Relaxed structures: LiMgPtSb

In LiMgPtSb, every Sb atom was replaced by P, As or Bi. Each began in the structure of LiMgPtSb, and the atoms and the lattice relaxed within its symmetry.

LiMgPtSb (F-43m), relaxed in PBEsol (our DFT code):
{"group": "F-43m", "cell": {"a": 6.459}, "sites": [["Li", "4a", 0, 0, 0], ["Mg", "4c", 0.25, 0.25, 0.25], ["Pt", "4b", 0, 0, 0.5], ["Sb", "4d", 0.25, 0.25, 0.75]]}

LiMgPtSb (F-43m), relaxed in rev-vdW-DF2 (VASP):
{"group": "F-43m", "cell": {"a": 6.509}, "sites": [["Li", "4a", 0, 0, 0], ["Mg", "4c", 0.25, 0.25, 0.25], ["Pt", "4b", 0, 0, 0.5], ["Sb", "4d", 0.25, 0.25, 0.75]]}

LiMgPtSb (F-43m), relaxed in TM (VASP):
{"group": "F-43m", "cell": {"a": 6.43}, "sites": [["Li", "4a", 0, 0, 0], ["Mg", "4c", 0.25, 0.25, 0.25], ["Pt", "4b", 0, 0, 0.5], ["Sb", "4d", 0.25, 0.25, 0.75]]}

LiMgPtP (F-43m), unstable to distortion according to a learned potential, relaxed in rev-vdW-DF2 (VASP):
{"group": "F-43m", "cell": {"a": 6.131}, "sites": [["Li", "4a", 0, 0, 0], ["Mg", "4c", 0.25, 0.25, 0.25], ["P", "4d", 0.25, 0.25, 0.75], ["Pt", "4b", 0, 0, 0.5]]}

LiMgPtP (F-43m), unstable to distortion according to a learned potential, relaxed in r2SCAN (our DFT code):
{"group": "F-43m", "cell": {"a": 6.102}, "sites": [["Li", "4a", 0, 0, 0], ["Mg", "4c", 0.25, 0.25, 0.25], ["P", "4d", 0.25, 0.25, 0.75], ["Pt", "4b", 0, 0, 0.5]]}

LiMgPtP (F-43m), unstable to distortion according to a learned potential, relaxed in TM (VASP):
{"group": "F-43m", "cell": {"a": 6.065}, "sites": [["Li", "4a", 0, 0, 0], ["Mg", "4c", 0.25, 0.25, 0.25], ["P", "4d", 0.25, 0.25, 0.75], ["Pt", "4b", 0, 0, 0.5]]}

LiMgPtP (F-43m), unstable to distortion according to a learned potential, relaxed in HSE06 (our DFT code):
{"group": "F-43m", "cell": {"a": 6.087}, "sites": [["Li", "4a", 0, 0, 0], ["Mg", "4c", 0.25, 0.25, 0.25], ["P", "4d", 0.25, 0.25, 0.75], ["Pt", "4b", 0, 0, 0.5]]}

LiMgPtAs (F-43m), unstable to distortion according to a learned potential, relaxed in rev-vdW-DF2 (VASP):
{"group": "F-43m", "cell": {"a": 6.283}, "sites": [["As", "4d", 0.25, 0.25, 0.75], ["Li", "4a", 0, 0, 0], ["Mg", "4c", 0.25, 0.25, 0.25], ["Pt", "4b", 0, 0, 0.5]]}

LiMgPtAs (F-43m), unstable to distortion according to a learned potential, relaxed in TM (VASP):
{"group": "F-43m", "cell": {"a": 6.209}, "sites": [["As", "4d", 0.25, 0.25, 0.75], ["Li", "4a", 0, 0, 0], ["Mg", "4c", 0.25, 0.25, 0.25], ["Pt", "4b", 0, 0, 0.5]]}

LiMgPtBi (F-43m), unstable to distortion according to a learned potential, relaxed in rev-vdW-DF2 (VASP):
{"group": "F-43m", "cell": {"a": 6.677}, "sites": [["Bi", "4d", 0.25, 0.25, 0.75], ["Li", "4a", 0, 0, 0], ["Mg", "4c", 0.25, 0.25, 0.25], ["Pt", "4b", 0, 0, 0.5]]}

LiMgPtBi (F-43m), unstable to distortion according to a learned potential, relaxed in TM (VASP):
{"group": "F-43m", "cell": {"a": 6.608}, "sites": [["Bi", "4d", 0.25, 0.25, 0.75], ["Li", "4a", 0, 0, 0], ["Mg", "4c", 0.25, 0.25, 0.25], ["Pt", "4b", 0, 0, 0.5]]}

LiMgPtAs (F-43m), held on the lattice of LiMgPtSb, relaxed in PBEsol (our DFT code):
{"group": "F-43m", "cell": {"a": 6.459}, "sites": [["As", "4d", 0.25, 0.25, 0.75], ["Li", "4a", 0, 0, 0], ["Mg", "4c", 0.25, 0.25, 0.25], ["Pt", "4b", 0, 0, 0.5]]}

LiMgPtAs (F-43m), held on the lattice of LiMgPtSb, relaxed in rev-vdW-DF2 (VASP):
{"group": "F-43m", "cell": {"a": 6.51}, "sites": [["As", "4d", 0.25, 0.25, 0.75], ["Li", "4a", 0, 0, 0], ["Mg", "4c", 0.25, 0.25, 0.25], ["Pt", "4b", 0, 0, 0.5]]}

LiMgPtAs (F-43m), held on the lattice of LiMgPtSb, relaxed in r2SCAN (our DFT code):
{"group": "F-43m", "cell": {"a": 6.48}, "sites": [["As", "4d", 0.25, 0.25, 0.75], ["Li", "4a", 0, 0, 0], ["Mg", "4c", 0.25, 0.25, 0.25], ["Pt", "4b", 0, 0, 0.5]]}

LiMgPtAs (F-43m), held on the lattice of LiMgPtSb, relaxed in TM (VASP):
{"group": "F-43m", "cell": {"a": 6.43}, "sites": [["As", "4d", 0.25, 0.25, 0.75], ["Li", "4a", 0, 0, 0], ["Mg", "4c", 0.25, 0.25, 0.25], ["Pt", "4b", 0, 0, 0.5]]}

LiMgPtAs (F-43m), held on the lattice of LiMgPtSb, relaxed in HSE06 (our DFT code):
{"group": "F-43m", "cell": {"a": 6.467}, "sites": [["As", "4d", 0.25, 0.25, 0.75], ["Li", "4a", 0, 0, 0], ["Mg", "4c", 0.25, 0.25, 0.25], ["Pt", "4b", 0, 0, 0.5]]}
